Relaxed structures: Co2NiSi6

In Co2NiSi6, one Co atom in 8 was replaced by Fe or Zn. All runs used one cell of 36 atoms, in which the atoms and the lattice relaxed.

Co2NiSi6 (P-3m1), relaxed in LDA (VASP):
{"group": "P-3m1", "cell": {"a": 3.739, "c": 9.218}, "sites": [["Co", "2d", "1/3", "2/3", 0.6677], ["Ni", "1a", 0, 0, 0], ["Si", "2c", 0, 0, 0.2545], ["Si", "2d", "1/3", "2/3", 0.4188], ["Si", "2d", "1/3", "2/3", 0.9122]]}

Fe substituting for Co in Co2NiSi6 (P-3m1), 1 in 8, relaxed in LDA (VASP):
{"group": "P3m1", "cell": {"a": 7.484, "c": 9.219}, "sites": [["Co", "1c", "2/3", "1/3", 0.3331], ["Co", "3d", 0.1671, 0.3342, 0.3311], ["Co", "3d", 0.5, 0, 0.6677], ["Fe", "1a", 0, 0, 0.6683], ["Ni", "1b", "1/3", "2/3", 0.9992], ["Ni", "3d", 0.3344, 0.1672, 0.0011], ["Si", "1a", 0, 0, 0.4195], ["Si", "1a", 0, 0, 0.9128], ["Si", "1b", "1/3", "2/3", 0.2538], ["Si", "1b", "1/3", "2/3", 0.7443], ["Si", "1c", "2/3", "1/3", 0.0885], ["Si", "1c", "2/3", "1/3", 0.582], ["Si", "3d", 0.0004, 0.5002, 0.419], ["Si", "3d", 0.166, 0.332, 0.5808], ["Si", "3d", 0.1666, 0.3332, 0.0866], ["Si", "3d", 0.3323, 0.1662, 0.7454], ["Si", "3d", 0.3333, 0.1667, 0.2554], ["Si", "3d", 0.5002, 0.0005, 0.9123]]}

Zn substituting for Co in Co2NiSi6 (P-3m1), 1 in 8, relaxed in LDA (VASP):
{"group": "P3m1", "cell": {"a": 7.543, "c": 9.221}, "sites": [["Co", "1c", "2/3", "1/3", 0.3301], ["Co", "3d", 0.0005, 0.5002, 0.6678], ["Co", "3d", 0.1663, 0.3326, 0.3331], ["Ni", "1b", "1/3", "2/3", 0.0025], ["Ni", "3d", 0.333, 0.1665, 0.9996], ["Si", "1a", 0, 0, 0.403], ["Si", "1a", 0, 0, 0.9254], ["Si", "1b", "1/3", "2/3", 0.2572], ["Si", "1b", "1/3", "2/3", 0.7494], ["Si", "1c", "2/3", "1/3", 0.0858], ["Si", "1c", "2/3", "1/3", 0.5779], ["Si", "3d", 0.0026, 0.5013, 0.9159], ["Si", "3d", 0.1675, 0.3349, 0.0888], ["Si", "3d", 0.1756, 0.3512, 0.5776], ["Si", "3d", 0.335, 0.1675, 0.2544], ["Si", "3d", 0.3503, 0.1752, 0.7488], ["Si", "3d", 0.5012, 0.0025, 0.4146], ["Zn", "1a", 0, 0, 0.6663]]}
